Relaxed structures: BN

In BN, every B atom was replaced by Al or Ga. Each began in the structure of BN, and the atoms and the lattice relaxed within its symmetry.

AlN (P-6m2), unstable to distortion according to a learned potential, relaxed in rVV10:
{"group": "P-6m2", "cell": {"a": 3.147, "c": 6.002}, "sites": [["Al", "1a", 0, 0, 0], ["Al", "1d", "1/3", "2/3", 0.5], ["N", "1c", "1/3", "2/3", 0], ["N", "1f", "2/3", "1/3", 0.5]]}

GaN (P-6m2), unstable to distortion according to a learned potential, relaxed in rVV10:
{"group": "P-6m2", "cell": {"a": 3.241, "c": 6.284}, "sites": [["Ga", "1a", 0, 0, 0], ["Ga", "1d", "1/3", "2/3", 0.5], ["N", "1c", "1/3", "2/3", 0], ["N", "1f", "2/3", "1/3", 0.5]]}
